Relaxed structures: GaSb

One point defect at a time was put into GaSb: Sb vacancy; Ga vacancy; H interstitial. The perfect cell has 32 atoms. Its lattice was held, and the atoms relaxed.

A neutral Sb vacancy in GaSb (F-43m), 32-atom cell, relaxed in PBEsol (GPAW):
{"group": "I-43m", "cell": {"a": 12.223}, "sites": [["Ga", "8c", 0.1079, 0.1079, 0.8921], ["Ga", "24g", 0.1266, 0.3733, 0.6267], ["Sb", "6b", 0, 0, 0.5], ["Sb", "24g", 0.0012, 0.2455, 0.7545]]}

A neutral Ga vacancy in GaSb (F-43m), 32-atom cell, relaxed in PBEsol (GPAW):
{"group": "I-43m", "cell": {"a": 12.223}, "sites": [["Ga", "6b", 0, 0, 0.5], ["Ga", "24g", 0.0056, 0.2441, 0.2441], ["Sb", "8c", 0.1065, 0.1065, 0.1065], ["Sb", "24g", 0.1263, 0.1263, 0.6269]]}

A neutral H interstitial in GaSb (F-43m), 32-atom cell, spin-polarized, relaxed in PBEsol (GPAW):
33
Lattice="-6.1114 -6.1114 -6.1114 -6.1114 -6.1114 6.1114 -6.1114 6.1114 6.1114" pbc="T T T"
Ga -6.115 -6.115 -6.097
Sb -7.622 -7.622 -4.561
Sb -4.616 -4.616 -4.537
Ga -9.142 -6.092 -3.049
Sb -7.634 -4.555 -1.512
Sb -10.647 -1.504 -1.48
Sb -4.568 -1.523 -1.499
Ga -9.375 -9.374 -0.207
Ga -12.216 -6.092 0.025
Ga -6.016 -6.016 -0.037
Ga -9.133 -3.029 0.034
Ga -3.022 -3.022 0.026
Ga -6.092 0.006 0.025
H -8.368 -8.367 0.8
Sb -13.728 -7.622 1.545
Sb -10.679 -4.555 1.533
Sb -7.622 -1.506 1.545
Sb -4.536 -4.536 1.551
Sb -7.313 -7.313 1.854
Ga -12.216 -9.143 3.075
Ga -15.264 -6.115 3.052
Ga -12.204 -3.031 3.062
Ga -6.115 -3.041 3.052
Ga -9.142 0.006 3.075
Ga -9.204 -6.016 3.151
Ga -6.016 3.019 3.151
Sb -13.704 -4.616 4.551
Sb -7.616 -4.536 4.631
Sb -10.666 -1.523 4.599
Sb -4.616 -1.481 4.551
Sb -7.634 1.544 4.612
Ga -9.141 -3.022 6.145
Sb -10.666 -4.568 7.644
